Relaxed structures: ZrPtSi2

Films of ZrPtSi2 with (100) faces were cut to different thicknesses. Each has the bulk's composition, and bare surfaces. Indices refer to the conventional cell of the ordered crystal (Pmn21). The in-plane lattice was held at the bulk's, and all atoms relaxed.

The (100) surface of ZrPtSi2 (Pmn21), 4.1 Å film, relaxed in LDA (VASP):
8
Lattice="5.7246 0 0 0 5.2724 0 0 0 15.0251" pbc="T T F"
Si 3.523 3.186 6.368
Si 1.469 4.621 6.445
Pt 3.422 0.755 6.472
Zr 0.583 1.983 6.807
Zr 5.142 4.619 8.218
Si 4.255 1.985 8.58
Pt 2.303 3.391 8.553
Si 2.202 0.55 8.657

The (100) surface of ZrPtSi2 (Pmn21), 6.1 Å film, relaxed in LDA (VASP):
12
Lattice="5.7246 0 0 0 5.2724 0 0 0 17.0502" pbc="T T F"
Si 3.663 3.284 6.401
Si 1.444 4.569 6.372
Pt 3.481 0.731 6.596
Zr 0.537 1.935 6.745
Si 2.003 0.568 8.525
Si 4.292 2.023 8.525
Pt 2.23 3.419 8.525
Zr 5.171 4.587 8.525
Zr 0.537 1.935 10.306
Pt 3.481 0.731 10.454
Si 3.663 3.284 10.65
Si 1.444 4.569 10.678

The (100) surface of ZrPtSi2 (Pmn21), 8.1 Å film, relaxed in LDA (VASP):
16
Lattice="5.7246 0 0 0 5.2724 0 0 0 19.0753" pbc="T T F"
Si 3.616 3.263 6.42
Si 1.449 4.553 6.412
Pt 3.431 0.752 6.557
Zr 0.553 1.947 6.725
Si 1.986 0.667 8.524
Si 4.354 1.947 8.507
Zr 5.195 4.545 8.491
Pt 2.246 3.415 8.596
Pt 3.478 0.778 10.479
Zr 0.529 1.909 10.584
Si 3.738 3.303 10.551
Si 1.371 4.583 10.569
Zr 5.171 4.583 12.35
Pt 2.293 3.388 12.518
Si 2.109 0.627 12.655
Si 4.275 1.917 12.663
